Relaxed structures: MgZnO2

In MgZnO2, every Zn atom was replaced by Ca or Ge. Each began in the structure of MgZnO2, and the atoms and the lattice relaxed within its symmetry.

MgZnO2 (R-3m), relaxed in LDA+U (VASP):
{"group": "R-3m", "cell": {"a": 2.914, "c": 14.151}, "sites": [["Mg", "3a", 0, 0, 0], ["O", "6c", 0, 0, 0.2491], ["Zn", "3b", 0, 0, 0.5]]}

MgCaO2 (R-3m), relaxed in PBEsol (Quantum ESPRESSO):
{"group": "R-3m", "cell": {"a": 3.184, "c": 15.611}, "sites": [["Ca", "3b", 0, 0, 0.5], ["Mg", "3a", 0, 0, 0], ["O", "6c", 0, 0, 0.2576]]}

MgCaO2 (R-3m), relaxed in LDA+U (VASP):
{"group": "R-3m", "cell": {"a": 3.147, "c": 15.446}, "sites": [["Ca", "3b", 0, 0, 0.5], ["Mg", "3a", 0, 0, 0], ["O", "6c", 0, 0, 0.2581]]}

MgGeO2 (R-3m), unstable to distortion according to a learned potential, relaxed in LDA+U (VASP):
{"group": "R-3m", "cell": {"a": 3.087, "c": 15.86}, "sites": [["Ge", "3b", 0, 0, 0.5], ["Mg", "3a", 0, 0, 0], ["O", "6c", 0, 0, 0.2623]]}
